Relaxed structures: Cu3AsS4

In Cu3AsS4, one As atom in 4 was replaced by Cd, In or Au. All runs used one cell of 32 atoms, in which the atoms and the lattice relaxed.

Cd substituting for As in Cu3AsS4 (P-43m), 1 in 4, relaxed in r2SCAN:
{"group": "I-43m", "cell": {"a": 10.559}, "sites": [["As", "6b", 0, 0, 0.5], ["Cd", "2a", 0, 0, 0], ["Cu", "24g", 0.0006, 0.2505, 0.7495], ["S", "8c", 0.1372, 0.1372, 0.8628], ["S", "24g", 0.1253, 0.3745, 0.6255]]}

Cd substituting for As in Cu3AsS4 (P-43m), 1 in 4, relaxed in PBEsol:
{"group": "I-43m", "cell": {"a": 10.48}, "sites": [["As", "6b", 0, 0, 0.5], ["Cd", "2a", 0, 0, 0], ["Cu", "24g", 0.0001, 0.2506, 0.7494], ["S", "8c", 0.137, 0.137, 0.863], ["S", "24g", 0.1272, 0.3726, 0.6274]]}

Cd substituting for As in Cu3AsS4 (P-43m), 1 in 4, relaxed in r2SCAN+SOC:
{"group": "I-43m", "cell": {"a": 10.556}, "sites": [["As", "6b", 0, 0, 0.5], ["Cd", "2a", 0, 0, 0], ["Cu", "24g", 0.0007, 0.2506, 0.7494], ["S", "8c", 0.137, 0.137, 0.863], ["S", "24g", 0.1253, 0.3745, 0.6255]]}

Cd substituting for As in Cu3AsS4 (P-43m), 1 in 4, relaxed in HSE06:
{"group": "I-43m", "cell": {"a": 10.611}, "sites": [["As", "6b", 0, 0, 0.5], ["Cd", "2a", 0, 0, 0], ["Cu", "24g", 0.0029, 0.2512, 0.7488], ["S", "8c", 0.1368, 0.1368, 0.8632], ["S", "24g", 0.1216, 0.1216, 0.3776]]}

In substituting for As in Cu3AsS4 (P-43m), 1 in 4, relaxed in r2SCAN:
{"group": "I-43m", "cell": {"a": 10.559}, "sites": [["As", "6b", 0, 0, 0.5], ["Cu", "24g", 0.0008, 0.251, 0.251], ["In", "2a", 0, 0, 0], ["S", "8c", 0.1351, 0.1351, 0.8649], ["S", "24g", 0.125, 0.3746, 0.6254]]}

In substituting for As in Cu3AsS4 (P-43m), 1 in 4, relaxed in PBEsol:
{"group": "I-43m", "cell": {"a": 10.486}, "sites": [["As", "6b", 0, 0, 0.5], ["Cu", "24g", 0.0009, 0.2511, 0.2511], ["In", "2a", 0, 0, 0], ["S", "8c", 0.1358, 0.1358, 0.8642], ["S", "24g", 0.1271, 0.3727, 0.6273]]}

In substituting for As in Cu3AsS4 (P-43m), 1 in 4, relaxed in r2SCAN+SOC:
{"group": "I-43m", "cell": {"a": 10.556}, "sites": [["As", "6b", 0, 0, 0.5], ["Cu", "24g", 0.0008, 0.2509, 0.2509], ["In", "2a", 0, 0, 0], ["S", "8c", 0.1351, 0.1351, 0.8649], ["S", "24g", 0.125, 0.3745, 0.6255]]}

In substituting for As in Cu3AsS4 (P-43m), 1 in 4, relaxed in HSE06:
{"group": "I-43m", "cell": {"a": 10.612}, "sites": [["As", "6b", 0, 0, 0.5], ["Cu", "24g", 0.0013, 0.2513, 0.7487], ["In", "2a", 0, 0, 0], ["S", "8c", 0.1342, 0.1342, 0.8658], ["S", "24g", 0.1215, 0.1215, 0.3782]]}

Au substituting for As in Cu3AsS4 (P-43m), 1 in 4, relaxed in r2SCAN:
{"group": "I-43m", "cell": {"a": 10.532}, "sites": [["As", "6b", 0, 0, 0.5], ["Au", "2a", 0, 0, 0], ["Cu", "24g", 0.0036, 0.2503, 0.7497], ["S", "8c", 0.1327, 0.1327, 0.8673], ["S", "24g", 0.1257, 0.1257, 0.373]]}

Au substituting for As in Cu3AsS4 (P-43m), 1 in 4, relaxed in PBEsol:
{"group": "I-43m", "cell": {"a": 10.455}, "sites": [["As", "6b", 0, 0, 0.5], ["Au", "2a", 0, 0, 0], ["Cu", "24g", 0.0029, 0.2504, 0.7496], ["S", "8c", 0.1323, 0.1323, 0.8677], ["S", "24g", 0.1275, 0.1275, 0.371]]}

Au substituting for As in Cu3AsS4 (P-43m), 1 in 4, relaxed in r2SCAN+SOC:
{"group": "I-43m", "cell": {"a": 10.528}, "sites": [["As", "6b", 0, 0, 0.5], ["Au", "2a", 0, 0, 0], ["Cu", "24g", 0.0036, 0.2503, 0.7497], ["S", "8c", 0.1321, 0.1321, 0.8679], ["S", "24g", 0.1256, 0.1256, 0.373]]}

Au substituting for As in Cu3AsS4 (P-43m), 1 in 4, relaxed in HSE06:
{"group": "I-43m", "cell": {"a": 10.579}, "sites": [["As", "6b", 0, 0, 0.5], ["Au", "2a", 0, 0, 0], ["Cu", "24g", 0.0058, 0.2508, 0.7492], ["S", "8c", 0.1313, 0.1313, 0.8687], ["S", "24g", 0.1214, 0.1214, 0.3764]]}
